Ga3Al4As4Sb3 (R3m)

The starting structure is that of AlAs (F-43m), with 3/7 of the Al replaced by Ga and 3/7 of the As replaced by Sb in one ordered arrangement.

The geometry is from r2SCAN (VASP, 520 eV cutoff) under symmetry constraints. Single-point runs followed with the hybrid HSE06 (VASP). Values from PBEsol (VASP) follow a separate relaxation.

Computing times, on virtual CPUs of a shared Intel Xeon server
Method | k-points | One run
r2SCAN (VASP) | 7×7×7 | 3.7 min on 8 CPUs
PBEsol (VASP) | 7×7×7 | 2.7 min on 6 CPUs
HSE06 (VASP) | 4×4×4 | 45 min on 16 CPUs
One run is the wall time to compute the 14-atom cell from scratch, at fixed geometry with those k-points, plus any analysis of its bands, orbitals and charges, which differs between methods.

Spin-orbit coupling is left out of the properties listed below, though the crystal holds Sb.

The crystal is trigonal (R3m). Its primitive cell in extended XYZ format, in Å:
14
Lattice="2.0773 3.5981 0 -2.0773 3.5981 0 0 -2.3987 23.7986" pbc="T T T"
Al 0 0 20.331
Al 0 4.797 13.472
Al 0 2.399 6.619
Al 0 4.797 3.391
Ga 0 0 0.183
Ga 0 2.399 17.123
Ga 0 0 10.264
As 0 2.399 19.586
As 0 0 12.727
As 0 4.797 5.862
As 0 0 2.644
Sb 0 0 23.004
Sb 0 4.797 16.146
Sb 0 2.399 9.288

Ga has 1 As at 2.46 and 3 Sb at 2.59 Å.

Property | Method and value
Band gap (eV) | r2SCAN gives 0.89, HSE06 gives 1.16, PBEsol gives 0.43
Formation energy (eV/atom) | r2SCAN gives −0.403, PBEsol gives −0.251
Volume per atom (Å³) | r2SCAN gives 25.41, PBEsol gives 25.32
Harmonic-mean electron mass (m_e) | PBEsol gives 0.078
Harmonic-mean hole mass (m_e) | r2SCAN gives 0.17, PBEsol gives 0.13

In r2SCAN the valence edge is mainly Sb p and Ga p.

At 0 K, the machine-learned potential MACE-MPA-0 finds no imaginary vibration in a supercell of 56 atoms.